Relaxed structures: Pt3In

In Pt3In, every In atom was replaced by Mg, Cd or Pb. Each began in the structure of Pt3In, and the atoms and the lattice relaxed within its symmetry.

Pt3In (Pm-3m), relaxed in MS-B86bl (VASP):
{"group": "Pm-3m", "cell": {"a": 3.992}, "sites": [["In", "1a", 0, 0, 0], ["Pt", "3c", 0, 0.5, 0.5]]}

Pt3Mg (Pm-3m), relaxed in LDA (our DFT code):
{"group": "Pm-3m", "cell": {"a": 3.881}, "sites": [["Mg", "1a", 0, 0, 0], ["Pt", "3c", 0, 0.5, 0.5]]}

Pt3Mg (Pm-3m), relaxed in MS-B86bl (VASP):
{"group": "Pm-3m", "cell": {"a": 3.908}, "sites": [["Mg", "1a", 0, 0, 0], ["Pt", "3c", 0, 0.5, 0.5]]}

Pt3Mg (Pm-3m), relaxed in r2SCAN+rVV10 (VASP):
{"group": "Pm-3m", "cell": {"a": 3.92}, "sites": [["Mg", "1a", 0, 0, 0], ["Pt", "3c", 0, 0.5, 0.5]]}

Pt3Cd (Pm-3m), relaxed in LDA (our DFT code):
{"group": "Pm-3m", "cell": {"a": 3.947}, "sites": [["Cd", "1a", 0, 0, 0], ["Pt", "3c", 0, 0.5, 0.5]]}

Pt3Cd (Pm-3m), relaxed in MS-B86bl (VASP):
{"group": "Pm-3m", "cell": {"a": 3.984}, "sites": [["Cd", "1a", 0, 0, 0], ["Pt", "3c", 0, 0.5, 0.5]]}

Pt3Pb (Pm-3m), relaxed in MS-B86bl (VASP):
{"group": "Pm-3m", "cell": {"a": 4.068}, "sites": [["Pb", "1a", 0, 0, 0], ["Pt", "3c", 0, 0.5, 0.5]]}

Pt3Pb (Pm-3m), relaxed in r2SCAN+rVV10 (VASP):
{"group": "Pm-3m", "cell": {"a": 4.085}, "sites": [["Pb", "1a", 0, 0, 0], ["Pt", "3c", 0, 0.5, 0.5]]}

Pt3Cd (Pm-3m), held on the lattice of Pt3In, relaxed in LDA (our DFT code):
{"group": "Pm-3m", "cell": {"a": 3.964}, "sites": [["Cd", "1a", 0, 0, 0], ["Pt", "3c", 0, 0.5, 0.5]]}

Pt3Cd (Pm-3m), held on the lattice of Pt3In, relaxed in MS-B86bl (VASP):
{"group": "Pm-3m", "cell": {"a": 3.992}, "sites": [["Cd", "1a", 0, 0, 0], ["Pt", "3c", 0, 0.5, 0.5]]}

Pt3Cd (Pm-3m), held on the lattice of Pt3In, relaxed in r2SCAN+rVV10 (VASP):
{"group": "Pm-3m", "cell": {"a": 4.008}, "sites": [["Cd", "1a", 0, 0, 0], ["Pt", "3c", 0, 0.5, 0.5]]}
